Relaxed structures: In2Ga3AlSb6

The amount of Tl in In2Ga3AlSb6 was varied, by putting it in place of one In atom in cells of 48 and 24 atoms. In each cell the atoms and the lattice relaxed.

In2Ga3AlSb6 (P-4m2), relaxed in HISS:
{"group": "P-4m2", "cell": {"a": 4.41, "c": 18.752}, "sites": [["Al", "1b", 0.5, 0.5, 0], ["Ga", "1d", 0, 0, 0.5], ["Ga", "2e", 0, 0, 0.1606], ["In", "2f", 0.5, 0.5, 0.3302], ["Sb", "2g", 0, 0.5, 0.0807], ["Sb", "2g", 0, 0.5, 0.4208], ["Sb", "2g", 0, 0.5, 0.7603]]}

Tl substituting for In in In2Ga3AlSb6 (P-4m2), 12.5% Tl, relaxed in HSE06 (doubtful: the k-mesh, or the interpolation on it, may be too coarse):
48
Lattice="8.9308 0 0 0 8.9309 0 -4.4654 -4.4655 18.7045" pbc="T T T"
Al 2.233 6.698 -0.001
Sb 2.233 0.001 1.493
Sb 6.698 0.004 1.487
Sb 2.233 4.464 1.493
Sb 6.698 4.462 1.487
Ga -0.002 0.004 2.986
Ga 4.468 0.004 2.986
Ga -0.002 4.461 2.986
Ga 4.468 4.461 2.986
Sb -0.001 2.233 4.474
Sb 4.466 2.233 4.474
Sb -0.019 6.698 4.452
Sb 4.485 6.698 4.452
In 2.233 2.233 6.17
In 6.698 2.233 6.173
Tl 2.233 6.698 6.174
In 6.698 6.698 6.171
Sb 2.233 0.022 7.892
Sb 6.698 -0.001 7.87
Sb 2.233 4.443 7.892
Sb 6.698 4.466 7.87
Ga -0.005 0.003 9.36
Ga 4.47 0.003 9.36
Ga -0.005 4.463 9.36
Ga 4.47 4.463 9.36
Sb 0 -2.233 10.838
Sb 4.465 -2.233 10.838
Sb -0.006 2.233 10.845
Sb 4.472 2.233 10.845
In -2.233 -2.233 12.533
In 2.233 -2.233 12.535
In -2.233 2.233 12.546
In 2.233 2.233 12.533
Sb -2.233 -0.003 14.234
Sb 2.233 0.001 14.23
Sb -2.233 4.469 14.234
Sb 2.233 4.465 14.23
Ga 0 0 15.711
Ga 4.465 0 15.711
Ga 0 4.465 15.711
Ga 4.465 4.465 15.711
Sb -0.001 -2.233 17.205
Sb 4.466 -2.233 17.205
Sb 0 2.233 17.207
Sb 4.466 2.233 17.207
Al -2.233 -2.233 18.701
Al 2.233 -2.233 18.695
Al 2.233 2.233 18.701

Tl substituting for In in In2Ga3AlSb6 (P-4m2), 12.5% Tl, relaxed in PBEsol (doubtful: the k-mesh, or the interpolation on it, may be too coarse):
48
Lattice="8.9316 0 0 0 8.9322 0 -4.4658 -4.4661 18.5321" pbc="T T T"
Sb 2.233 0.001 1.483
Sb 6.699 0.005 1.477
Sb 2.233 4.465 1.483
Sb 6.699 4.461 1.477
Ga -0.002 0.005 2.956
Ga 4.468 0.005 2.956
Ga -0.002 4.461 2.956
Ga 4.468 4.461 2.956
Sb 0 2.233 4.428
Sb 4.466 2.233 4.428
Sb -0.022 6.699 4.402
Sb 4.488 6.699 4.402
In 2.233 2.233 6.115
In 6.699 2.233 6.114
Tl 2.233 6.699 6.117
In 6.699 6.699 6.113
Sb 2.233 0.024 7.828
Sb 6.699 0 7.8
Sb 2.233 4.442 7.828
Sb 6.699 4.466 7.8
Ga -0.006 0.003 9.276
Ga 4.472 0.003 9.276
Ga -0.006 4.463 9.276
Ga 4.472 4.463 9.276
Sb 0 -2.233 10.735
Sb 4.466 -2.233 10.735
Sb -0.007 2.233 10.744
Sb 4.473 2.233 10.744
In -2.233 -2.233 12.42
In 2.233 -2.233 12.419
In -2.233 2.233 12.434
In 2.233 2.233 12.418
Sb -2.233 -0.003 14.108
Sb 2.233 0 14.103
Sb -2.233 4.47 14.108
Sb 2.233 4.466 14.103
Ga 0.001 0 15.566
Ga 4.465 0 15.566
Ga 0.001 4.466 15.566
Ga 4.465 4.466 15.566
Sb -0.001 -2.233 17.04
Sb 4.467 -2.233 17.04
Sb 0 2.233 17.044
Sb 4.466 2.233 17.044
Al -2.233 -2.233 18.528
Al 2.233 -2.233 18.52
Al -2.233 2.233 18.53
Al 2.233 2.233 18.53

Tl substituting for In in In2Ga3AlSb6 (P-4m2), 12.5% Tl, relaxed in r2SCAN (doubtful: the k-mesh, or the interpolation on it, may be too coarse):
48
Lattice="8.9353 0 0 0 8.9355 0 -4.4676 -4.4678 18.7021" pbc="T T T"
Al 2.234 6.702 -0.002
Sb 2.234 0.001 1.494
Sb 6.701 0.005 1.486
Sb 2.234 4.467 1.494
Sb 6.701 4.463 1.486
Ga -0.003 0.005 2.983
Ga 4.47 0.005 2.983
Ga -0.003 4.463 2.983
Ga 4.47 4.463 2.983
Sb -0.023 6.702 4.442
Sb 4.491 6.702 4.442
Sb 0 2.234 4.467
Sb 4.468 2.234 4.467
In 2.234 2.234 6.169
In 6.701 2.234 6.17
Tl 2.234 6.702 6.173
In 6.701 6.702 6.17
Sb 2.234 0.025 7.9
Sb 6.701 0 7.872
Sb 2.234 4.443 7.9
Sb 6.701 4.468 7.872
Ga -0.006 0.003 9.361
Ga 4.473 0.003 9.361
Ga -0.006 4.464 9.361
Ga 4.473 4.464 9.361
Sb 0 -2.234 10.833
Sb 4.468 -2.234 10.833
Sb -0.007 2.234 10.842
Sb 4.474 2.234 10.842
In -2.234 -2.234 12.533
In 2.234 -2.234 12.533
In -2.234 2.234 12.548
In 2.234 2.234 12.533
Sb -2.234 -0.004 14.238
Sb 2.234 0 14.234
Sb -2.234 4.471 14.238
Sb 2.234 4.468 14.234
Ga 0 0 15.71
Ga 4.467 0 15.71
Ga 0 4.468 15.71
Ga 4.467 4.468 15.71
Sb -0.001 -2.234 17.201
Sb 4.469 -2.234 17.201
Sb 0 2.234 17.203
Sb 4.468 2.234 17.203
Al -2.234 -2.234 18.699
Al 2.234 -2.234 18.691
Al 2.234 2.234 18.699

Tl substituting for In in In2Ga3AlSb6 (P-4m2), 12.5% Tl, relaxed in HISS:
48
Lattice="8.8173 0 0 0 8.8173 0 -4.4086 -4.4087 18.7981" pbc="T T T"
Al 2.204 2.204 -0.002
Al 2.204 6.613 -0.001
Sb 2.204 0.001 1.514
Sb 6.613 0.003 1.506
Sb 2.204 4.408 1.514
Sb 6.613 4.406 1.506
Ga -0.003 0.003 3.012
Ga 4.411 0.003 3.012
Ga -0.003 4.406 3.012
Ga 4.411 4.406 3.012
Sb -0.004 2.204 4.504
Sb 4.413 2.204 4.504
Sb -0.017 6.613 4.489
Sb 4.426 6.613 4.489
In 2.204 2.204 6.198
In 6.613 2.204 6.211
Tl 2.204 6.613 6.214
In 6.613 6.613 6.208
Sb 2.204 0.024 7.927
Sb 6.613 -0.001 7.911
Sb 2.204 4.385 7.927
Sb 6.613 4.41 7.911
Ga -0.004 0.003 9.406
Ga 4.412 0.003 9.406
Ga -0.004 4.405 9.406
Ga 4.412 4.405 9.406
Sb 0.004 -2.204 10.89
Sb 4.405 -2.204 10.89
Sb -0.008 2.204 10.899
Sb 4.417 2.204 10.899
In -2.204 -2.204 12.585
In 2.204 -2.204 12.597
In -2.204 2.204 12.608
In 2.204 2.204 12.588
Sb -2.204 -0.006 14.294
Sb 2.204 0.003 14.292
Sb -2.204 4.415 14.294
Sb 2.204 4.406 14.292
Ga 0 -0.001 15.78
Ga 4.409 -0.001 15.78
Ga 0 4.409 15.78
Ga 4.409 4.409 15.78
Sb -0.001 -2.204 17.281
Sb 4.409 -2.204 17.281
Sb -0.001 2.204 17.281
Sb 4.41 2.204 17.281
Al 2.204 -2.204 18.79
Al 2.204 2.204 18.794

Tl substituting for In in In2Ga3AlSb6 (P-4m2), 25% Tl, relaxed in HSE06:
24
Lattice="4.4449 4.4449 0 -4.4449 4.4449 0 -4.4449 0 18.8952" pbc="T T T"
Sb -2.222 4.441 1.501
Sb 2.222 4.449 1.501
Ga -4.445 4.445 3.01
Ga 0 4.445 3.01
Sb 0.02 2.222 4.501
Sb -0.02 6.667 4.501
Tl -2.222 2.222 6.238
In -2.222 6.667 6.233
Sb 2.222 4.422 7.971
Sb -2.222 4.468 7.971
Ga -4.445 4.445 9.464
Ga 0 4.445 9.464
Sb -4.437 2.222 10.961
Sb -4.452 6.667 10.961
In -2.222 2.222 12.678
In -2.222 6.667 12.659
Sb -6.667 4.44 14.376
Sb -2.222 4.45 14.376
Ga -4.445 4.445 15.868
Ga 0 4.445 15.868
Sb -4.442 2.222 17.376
Sb -4.448 6.667 17.376
Al -2.222 2.222 18.891
Al -2.222 6.667 18.881

Tl substituting for In in In2Ga3AlSb6 (P-4m2), 25% Tl, relaxed in PBEsol:
24
Lattice="4.4321 4.4321 0 -4.4321 4.4321 0 -4.4321 0 18.8136" pbc="T T T"
Sb -2.216 4.426 1.498
Sb 2.216 4.438 1.498
Ga -4.432 4.432 2.996
Ga 0 4.432 2.996
Sb 0.023 2.216 4.475
Sb -0.023 6.648 4.475
Tl -2.216 2.216 6.21
In -2.216 6.648 6.208
Sb 2.216 4.407 7.944
Sb -2.216 4.457 7.944
Ga -4.432 4.432 9.426
Ga 0 4.432 9.426
Sb -4.424 2.216 10.912
Sb -4.44 6.648 10.912
In -2.216 2.216 12.625
In -2.216 6.648 12.605
Sb -6.648 4.426 14.317
Sb -2.216 4.438 14.317
Ga -4.432 4.432 15.798
Ga 0 4.432 15.798
Sb -4.428 2.216 17.294
Sb -4.436 6.648 17.294
Al -2.216 2.216 18.81
Al -2.216 6.648 18.796

Tl substituting for In in In2Ga3AlSb6 (P-4m2), 25% Tl, relaxed in r2SCAN:
24
Lattice="4.4453 4.4454 0 -4.4453 4.4454 0 -4.4453 0 18.9135" pbc="T T T"
Sb -2.223 4.44 1.501
Sb 2.223 4.451 1.501
Ga -4.445 4.445 3.009
Ga 0 4.445 3.009
Sb 0.024 2.223 4.495
Sb -0.024 6.668 4.495
Tl -2.223 2.223 6.243
In -2.223 6.668 6.239
Sb 2.223 4.419 7.987
Sb -2.223 4.472 7.987
Ga -4.445 4.445 9.476
Ga 0 4.445 9.476
Sb -4.436 2.223 10.97
Sb -4.454 6.668 10.97
In -2.223 2.223 12.694
In -2.223 6.668 12.673
Sb -6.668 4.439 14.396
Sb -2.223 4.451 14.396
Ga -4.445 4.445 15.885
Ga 0 4.445 15.885
Sb -4.442 2.223 17.39
Sb -4.449 6.668 17.39
Al -2.223 2.223 18.909
Al -2.223 6.668 18.897

Tl substituting for In in In2Ga3AlSb6 (P-4m2), 25% Tl, relaxed in HISS:
24
Lattice="4.4112 4.4115 0 -4.4112 4.4115 0 -4.4112 0 18.8021" pbc="T T T"
Sb -2.206 4.408 1.504
Sb 2.206 4.415 1.504
Ga -4.411 4.411 3.005
Ga 0 4.411 3.005
Sb 0.018 2.206 4.487
Sb -0.018 6.617 4.487
Tl -2.206 2.206 6.211
In -2.206 6.617 6.207
Sb -2.206 4.432 7.931
Sb 2.206 4.391 7.931
Ga -4.411 4.411 9.415
Ga 0 4.411 9.415
Sb -4.405 2.206 10.902
Sb -4.417 6.617 10.902
In -2.206 2.206 12.608
In -2.206 6.617 12.594
Sb -6.617 4.408 14.299
Sb -2.206 4.415 14.299
Ga -4.411 4.411 15.783
Ga 0 4.411 15.783
Sb -4.409 2.206 17.282
Sb -4.414 6.617 17.282
Al -2.206 2.206 18.798
Al -2.206 6.617 18.79
